Relaxed structures: AgCuHgI4

Biaxial strain was applied to AgCuHgI4 in the (100) plane. Positive strain is tensile. Indices refer to the conventional cell of the ordered crystal (P222). On the tetragonal axes of the simpler crystal in which Cu and Ag aren't told apart, (100) is of the type {100}. The atoms and the rest of the lattice relaxed, so that the only stress is the imposed one.

AgCuHgI4 (P222), +0.8% biaxial strain in the (100) plane, relaxed in PBE (VASP):
{"group": "P222", "cell": {"a": 6.216, "b": 6.473, "c": 6.589}, "sites": [["Ag", "1g", 0, 0.5, 0.5], ["Cu", "1e", 0.5, 0.5, 0], ["Hg", "1a", 0, 0, 0], ["I", "4u", 0.276, 0.2597, 0.2442]]}

AgCuHgI4 (P222), +1.6% biaxial strain in the (100) plane, relaxed in PBE (VASP):
{"group": "P222", "cell": {"a": 6.156, "b": 6.524, "c": 6.641}, "sites": [["Ag", "1g", 0, 0.5, 0.5], ["Cu", "1e", 0.5, 0.5, 0], ["Hg", "1a", 0, 0, 0], ["I", "4u", 0.2756, 0.2607, 0.2431]]}

AgCuHgI4 (P222), +2.4% biaxial strain in the (100) plane, relaxed in PBE (VASP):
{"group": "P222", "cell": {"a": 6.095, "b": 6.575, "c": 6.693}, "sites": [["Ag", "1g", 0, 0.5, 0.5], ["Cu", "1e", 0.5, 0.5, 0], ["Hg", "1a", 0, 0, 0], ["I", "4u", 0.2752, 0.2616, 0.2419]]}

AgCuHgI4 (P222), +2.4% biaxial strain in the (100) plane, other dimensions held, relaxed in PBE (VASP):
{"group": "P222", "cell": {"a": 6.276, "b": 6.575, "c": 6.693}, "sites": [["Ag", "1g", 0, 0.5, 0.5], ["Cu", "1e", 0.5, 0.5, 0], ["Hg", "1a", 0, 0, 0], ["I", "4u", 0.2712, 0.2643, 0.239]]}
